Relaxed structures: TiIrRhSn

In TiIrRhSn, every Rh atom was replaced by Co, Ni or Ru. Each began in the structure of TiIrRhSn, and the atoms and the lattice relaxed within its symmetry.

TiIrRhSn (I-4m2), relaxed in AM05 (VASP):
{"group": "I-4m2", "cell": {"a": 4.075, "c": 7.378}, "sites": [["Ir", "2d", 0, 0.5, 0.75], ["Rh", "2c", 0, 0.5, 0.25], ["Sn", "2b", 0, 0, 0.5], ["Ti", "2a", 0, 0, 0]]}

TiIrRhSn (I-4m2), relaxed in r2SCAN+rVV10 (our DFT code):
{"group": "I-4m2", "cell": {"a": 4.099, "c": 7.368}, "sites": [["Ir", "2d", 0, 0.5, 0.75], ["Rh", "2c", 0, 0.5, 0.25], ["Sn", "2b", 0, 0, 0.5], ["Ti", "2a", 0, 0, 0]]}

TiIrRhSn (I-4m2), relaxed in HISS (our DFT code):
{"group": "I-4m2", "cell": {"a": 4.101, "c": 7.258}, "sites": [["Ir", "2d", 0, 0.5, 0.75], ["Rh", "2c", 0, 0.5, 0.25], ["Sn", "2b", 0, 0, 0.5], ["Ti", "2a", 0, 0, 0]]}

TiIrRhSn (I-4m2), relaxed in LDA (SIESTA):
{"group": "I-4m2", "cell": {"a": 4.067, "c": 7.344}, "sites": [["Ir", "2d", 0, 0.5, 0.75], ["Rh", "2c", 0, 0.5, 0.25], ["Sn", "2b", 0, 0, 0.5], ["Ti", "2a", 0, 0, 0]]}

TiCoIrSn (I-4m2), relaxed in PBEsol (our DFT code):
{"group": "I-4m2", "cell": {"a": 4.014, "c": 7.23}, "sites": [["Co", "2c", 0, 0.5, 0.25], ["Ir", "2d", 0, 0.5, 0.75], ["Sn", "2b", 0, 0, 0.5], ["Ti", "2a", 0, 0, 0]]}

TiCoIrSn (I-4m2), relaxed in AM05 (VASP):
{"group": "I-4m2", "cell": {"a": 4.01, "c": 7.211}, "sites": [["Co", "2c", 0, 0.5, 0.25], ["Ir", "2d", 0, 0.5, 0.75], ["Sn", "2b", 0, 0, 0.5], ["Ti", "2a", 0, 0, 0]]}

TiCoIrSn (I-4m2), relaxed in r2SCAN+rVV10 (our DFT code):
{"group": "I-4m2", "cell": {"a": 4.029, "c": 7.216}, "sites": [["Co", "2c", 0, 0.5, 0.25], ["Ir", "2d", 0, 0.5, 0.75], ["Sn", "2b", 0, 0, 0.5], ["Ti", "2a", 0, 0, 0]]}

TiCoIrSn (I-4m2), relaxed in HSE06 (our DFT code):
{"group": "I-4m2", "cell": {"a": 4.065, "c": 7.1}, "sites": [["Co", "2c", 0, 0.5, 0.25], ["Ir", "2d", 0, 0.5, 0.75], ["Sn", "2b", 0, 0, 0.5], ["Ti", "2a", 0, 0, 0]]}

TiCoIrSn (I-4m2), relaxed in HISS (our DFT code):
{"group": "I-4m2", "cell": {"a": 4.079, "c": 6.992}, "sites": [["Co", "2c", 0, 0.5, 0.25], ["Ir", "2d", 0, 0.5, 0.75], ["Sn", "2b", 0, 0, 0.5], ["Ti", "2a", 0, 0, 0]]}

TiNiIrSn (I-4m2), spin-polarized, relaxed in PBEsol (our DFT code):
{"group": "I-4m2", "cell": {"a": 4.088, "c": 7.112}, "sites": [["Ir", "2d", 0, 0.5, 0.75], ["Ni", "2c", 0, 0.5, 0.25], ["Sn", "2b", 0, 0, 0.5], ["Ti", "2a", 0, 0, 0]]}

TiNiIrSn (I-4m2), spin-polarized, relaxed in AM05 (VASP):
{"group": "I-4m2", "cell": {"a": 4.092, "c": 7.07}, "sites": [["Ir", "2d", 0, 0.5, 0.75], ["Ni", "2c", 0, 0.5, 0.25], ["Sn", "2b", 0, 0, 0.5], ["Ti", "2a", 0, 0, 0]]}

TiNiIrSn (I-4m2), spin-polarized, relaxed in r2SCAN+rVV10 (our DFT code):
{"group": "I-4m2", "cell": {"a": 4.117, "c": 7.064}, "sites": [["Ir", "2d", 0, 0.5, 0.75], ["Ni", "2c", 0, 0.5, 0.25], ["Sn", "2b", 0, 0, 0.5], ["Ti", "2a", 0, 0, 0]]}

TiNiIrSn (I-4m2), spin-polarized, relaxed in HSE06 (our DFT code):
{"group": "I-4m2", "cell": {"a": 4.194, "c": 6.884}, "sites": [["Ir", "2d", 0, 0.5, 0.75], ["Ni", "2c", 0, 0.5, 0.25], ["Sn", "2b", 0, 0, 0.5], ["Ti", "2a", 0, 0, 0]]}

TiNiIrSn (I-4m2), spin-polarized, relaxed in HISS (our DFT code):
{"group": "I-4m2", "cell": {"a": 4.208, "c": 6.783}, "sites": [["Ir", "2d", 0, 0.5, 0.75], ["Ni", "2c", 0, 0.5, 0.25], ["Sn", "2b", 0, 0, 0.5], ["Ti", "2a", 0, 0, 0]]}

TiIrRuSn (I-4m2), relaxed in AM05 (VASP):
{"group": "I-4m2", "cell": {"a": 4.193, "c": 6.955}, "sites": [["Ir", "2d", 0, 0.5, 0.75], ["Ru", "2c", 0, 0.5, 0.25], ["Sn", "2b", 0, 0, 0.5], ["Ti", "2a", 0, 0, 0]]}

TiIrRuSn (I-4m2), relaxed in r2SCAN+rVV10 (our DFT code):
{"group": "I-4m2", "cell": {"a": 4.218, "c": 6.943}, "sites": [["Ir", "2d", 0, 0.5, 0.75], ["Ru", "2c", 0, 0.5, 0.25], ["Sn", "2b", 0, 0, 0.5], ["Ti", "2a", 0, 0, 0]]}

TiIrRuSn (I-4m2), relaxed in LDA (SIESTA):
{"group": "I-4m2", "cell": {"a": 4.184, "c": 6.937}, "sites": [["Ir", "2d", 0, 0.5, 0.75], ["Ru", "2c", 0, 0.5, 0.25], ["Sn", "2b", 0, 0, 0.5], ["Ti", "2a", 0, 0, 0]]}

TiNiIrSn (I-4m2), held on the lattice of TiIrRhSn, spin-polarized, relaxed in r2SCAN (our DFT code):
{"group": "I-4m2", "cell": {"a": 4.113, "c": 7.386}, "sites": [["Ir", "2d", 0, 0.5, 0.75], ["Ni", "2c", 0, 0.5, 0.25], ["Sn", "2b", 0, 0, 0.5], ["Ti", "2a", 0, 0, 0]]}

TiNiIrSn (I-4m2), held on the lattice of TiIrRhSn, spin-polarized, relaxed in PBEsol (our DFT code):
{"group": "I-4m2", "cell": {"a": 4.081, "c": 7.387}, "sites": [["Ir", "2d", 0, 0.5, 0.75], ["Ni", "2c", 0, 0.5, 0.25], ["Sn", "2b", 0, 0, 0.5], ["Ti", "2a", 0, 0, 0]]}

TiNiIrSn (I-4m2), held on the lattice of TiIrRhSn, spin-polarized, relaxed in AM05 (VASP):
{"group": "I-4m2", "cell": {"a": 4.075, "c": 7.378}, "sites": [["Ir", "2d", 0, 0.5, 0.75], ["Ni", "2c", 0, 0.5, 0.25], ["Sn", "2b", 0, 0, 0.5], ["Ti", "2a", 0, 0, 0]]}

TiNiIrSn (I-4m2), held on the lattice of TiIrRhSn, spin-polarized, relaxed in r2SCAN+rVV10 (our DFT code):
{"group": "I-4m2", "cell": {"a": 4.099, "c": 7.367}, "sites": [["Ir", "2d", 0, 0.5, 0.75], ["Ni", "2c", 0, 0.5, 0.25], ["Sn", "2b", 0, 0, 0.5], ["Ti", "2a", 0, 0, 0]]}

TiNiIrSn (I-4m2), held on the lattice of TiIrRhSn, spin-polarized, relaxed in HSE06 (our DFT code):
{"group": "I-4m2", "cell": {"a": 4.108, "c": 7.318}, "sites": [["Ir", "2d", 0, 0.5, 0.75], ["Ni", "2c", 0, 0.5, 0.25], ["Sn", "2b", 0, 0, 0.5], ["Ti", "2a", 0, 0, 0]]}

TiNiIrSn (I-4m2), held on the lattice of TiIrRhSn, spin-polarized, relaxed in HISS (our DFT code):
{"group": "I-4m2", "cell": {"a": 4.102, "c": 7.257}, "sites": [["Ir", "2d", 0, 0.5, 0.75], ["Ni", "2c", 0, 0.5, 0.25], ["Sn", "2b", 0, 0, 0.5], ["Ti", "2a", 0, 0, 0]]}
